Relaxed structures: FeCo3B4

A uniaxial stress strained FeCo3B4 along [001]. Positive strain is tensile. Indices refer to the conventional cell of the ordered crystal (Pm). The atoms and the rest of the lattice relaxed, so that the only stress is the imposed one.

FeCo3B4 (Pm), spin-polarized, relaxed in PBE (VASP):
{"group": "Pm", "cell": {"a": 3.941, "b": 3.034, "c": 5.212, "beta": 90.32}, "sites": [["B", "1a", 0.1187, 0, 0.5363], ["B", "1a", 0.38, 0, 0.0308], ["B", "1b", 0.6258, 0.5, 0.9653], ["B", "1b", 0.8762, 0.5, 0.4674], ["Co", "1a", 0.6256, 0, 0.6766], ["Co", "1a", 0.8751, 0, 0.1782], ["Co", "1b", 0.1269, 0.5, 0.824], ["Fe", "1b", 0.3717, 0.5, 0.3212]]}

FeCo3B4 (Pm), +0.5% uniaxial strain along [001], spin-polarized, relaxed in PBE (VASP):
{"group": "Pm", "cell": {"a": 3.936, "b": 3.029, "c": 5.239, "beta": 90.32}, "sites": [["B", "1a", 0.1187, 0, 0.5362], ["B", "1a", 0.3801, 0, 0.0307], ["B", "1b", 0.6258, 0.5, 0.9654], ["B", "1b", 0.8762, 0.5, 0.4676], ["Co", "1a", 0.6251, 0, 0.6769], ["Co", "1a", 0.8754, 0, 0.1784], ["Co", "1b", 0.1265, 0.5, 0.8238], ["Fe", "1b", 0.3721, 0.5, 0.321]]}

FeCo3B4 (Pm), +1% uniaxial strain along [001], spin-polarized, relaxed in PBE (VASP):
{"group": "Pm", "cell": {"a": 3.931, "b": 3.023, "c": 5.265, "beta": 90.33}, "sites": [["B", "1a", 0.1186, 0, 0.536], ["B", "1a", 0.3801, 0, 0.0306], ["B", "1b", 0.6258, 0.5, 0.9655], ["B", "1b", 0.8762, 0.5, 0.4677], ["Co", "1a", 0.6247, 0, 0.6771], ["Co", "1a", 0.8758, 0, 0.1785], ["Co", "1b", 0.1261, 0.5, 0.8237], ["Fe", "1b", 0.3725, 0.5, 0.3208]]}

FeCo3B4 (Pm), +1.5% uniaxial strain along [001], spin-polarized, relaxed in PBE (VASP):
{"group": "Pm", "cell": {"a": 3.926, "b": 3.018, "c": 5.291, "beta": 90.34}, "sites": [["B", "1a", 0.1186, 0, 0.5359], ["B", "1a", 0.3801, 0, 0.0306], ["B", "1b", 0.6259, 0.5, 0.9656], ["B", "1b", 0.8763, 0.5, 0.4679], ["Co", "1a", 0.6242, 0, 0.6773], ["Co", "1a", 0.8762, 0, 0.1787], ["Co", "1b", 0.1257, 0.5, 0.8235], ["Fe", "1b", 0.373, 0.5, 0.3206]]}

FeCo3B4 (Pm), +1.5% uniaxial strain along [001], other dimensions held, spin-polarized, relaxed in PBE (VASP):
{"group": "Pm", "cell": {"a": 3.941, "b": 3.034, "c": 5.291, "beta": 90.32}, "sites": [["B", "1a", 0.1181, 0, 0.536], ["B", "1a", 0.3806, 0, 0.0304], ["B", "1b", 0.6256, 0.5, 0.9656], ["B", "1b", 0.8765, 0.5, 0.4679], ["Co", "1a", 0.6245, 0, 0.6772], ["Co", "1a", 0.876, 0, 0.1786], ["Co", "1b", 0.126, 0.5, 0.8236], ["Fe", "1b", 0.3727, 0.5, 0.3207]]}
